Relaxed structures: KScSTe

A uniaxial stress strained KScSTe along [11-20]. Positive strain is tensile. Indices refer to the conventional cell of the ordered crystal (R3m). The atoms and the rest of the lattice relaxed, so that the only stress is the imposed one.

KScSTe (R3m), -1.5% uniaxial strain along [11-20], relaxed in PBE (VASP):
{"group": "Cm", "cell": {"a": 7.05, "b": 3.994, "c": 8.171, "beta": 106.37}, "sites": [["K", "2a", 0.2591, 0.5, 0.2754], ["S", "2a", 0.0192, 0.5, 0.5563], ["Sc", "2a", 0.2398, 0, 0.7213], ["Te", "2a", 0.4818, 0.5, 0.947]]}

KScSTe (R3m), -0.75% uniaxial strain along [11-20], relaxed in PBE (VASP):
{"group": "Cm", "cell": {"a": 7.036, "b": 4.024, "c": 8.164, "beta": 106.52}, "sites": [["K", "2a", 0.2588, 0.5, 0.2754], ["S", "2a", 0.0191, 0.5, 0.5566], ["Sc", "2a", 0.2401, 0, 0.7213], ["Te", "2a", 0.482, 0.5, 0.9468]]}

KScSTe (R3m), +0.75% uniaxial strain along [11-20], relaxed in PBE (VASP):
{"group": "Cm", "cell": {"a": 7.009, "b": 4.085, "c": 8.149, "beta": 106.83}, "sites": [["K", "2a", 0.258, 0.5, 0.2752], ["S", "2a", 0.0188, 0.5, 0.557], ["Sc", "2a", 0.2408, 0, 0.7213], ["Te", "2a", 0.4824, 0.5, 0.9465]]}

KScSTe (R3m), +1.5% uniaxial strain along [11-20], relaxed in PBE (VASP):
{"group": "Cm", "cell": {"a": 6.995, "b": 4.115, "c": 8.142, "beta": 106.98}, "sites": [["K", "2a", 0.2577, 0.5, 0.2751], ["S", "2a", 0.0186, 0.5, 0.5572], ["Sc", "2a", 0.2411, 0, 0.7213], ["Te", "2a", 0.4826, 0.5, 0.9463]]}

KScSTe (R3m), +1.5% uniaxial strain along [11-20], other dimensions held, relaxed in PBE (VASP):
{"group": "Cm", "cell": {"a": 7.023, "b": 4.115, "c": 8.157, "beta": 106.68}, "sites": [["K", "2a", 0.2421, 0, 0.7248], ["S", "2a", 0.4806, 0, 0.4422], ["Sc", "2a", 0.259, 0.5, 0.2786], ["Te", "2a", 0.0184, 0, 0.0543]]}
